Crystal record: InSn3Se4 (P4/mmm)

The starting structure is a calculated one from the Alexandria database (agm003262799).

How was it computed?
Our DFT code relaxed the cell in r2SCAN, with our DFT code's soft PAW datasets, plane waves to 500 eV, Gaussian smearing of 0.1 eV. A copy was also relaxed with PBEsol (our DFT code) and the machine-learned potential PET-OMat-S.

Computing times, on virtual CPUs of a shared AMD EPYC server
Method | k-points | One run
r2SCAN (our DFT code) | 9×9×3 | 56 s on 1 CPU
r2SCAN (VASP) | 9×9×3 | not given
PBEsol (our DFT code) | 9×9×3 | 34 s on 1 CPU
r2SCAN+SOC (our DFT code) | 9×9×3 | 52 s on 2 CPUs
HSE06 (our DFT code) | 9×9×3 | 51 s on 8 CPUs
HSE03 (our DFT code) | 9×9×3 | 60 s on 8 CPUs
PET-OMat-S | n/a | under 1 s on 1 CPU
One run is the wall time to compute the 8-atom cell from scratch, at fixed geometry with those k-points, plus any analysis of its bands, orbitals and charges, which differs between methods.

The density of states is a broadened average over interpolated bands, and can be 20% or more from the value at the Fermi level itself.

What does the calculation predict?
Property | r2SCAN | PBEsol | PET-OMat-S
Formation energy (eV/atom) | −0.434 | −0.436 | −0.437
Volume per atom (Å³) | 26.80 | 25.92 | 27.42
Bulk modulus (GPa) | n/a | 56 | 46
Density of states at E_F (states/eV per atom) | 0.19 | 0.22 | n/a
Shear modulus (GPa) | n/a | 25 | 21
Debye temperature from elasticity (K) | n/a | 223 | 205
Highest phonon at Γ (cm⁻¹) | n/a | 129 | 133

It has no band gap in r2SCAN, and the states at the Fermi level are mainly Se p and In s. It has none in HSE06 or HSE03 either.

What is known of its stability?
At 0 K, PBEsol finds no imaginary vibration at the zone centre, though PET-OMat-S finds it unstable, with imaginary vibration in a supercell of 32 atoms (down to 27i cm⁻¹).

Where are the atoms?
The crystal is tetragonal (P4/mmm). Its primitive cell in POSCAR format:
InSn3Se4
1.0
4.2225 0 0
0 4.2225 0
0 0 12.0264
Se In Sn
4 1 3
Direct
0 0 0.2456
0 0 0.7475
0.5 0.5 0.4966
0.5 0.5 0.9966
0 0 0.9966
0 0 0.4966
0.5 0.5 0.2458
0.5 0.5 0.7473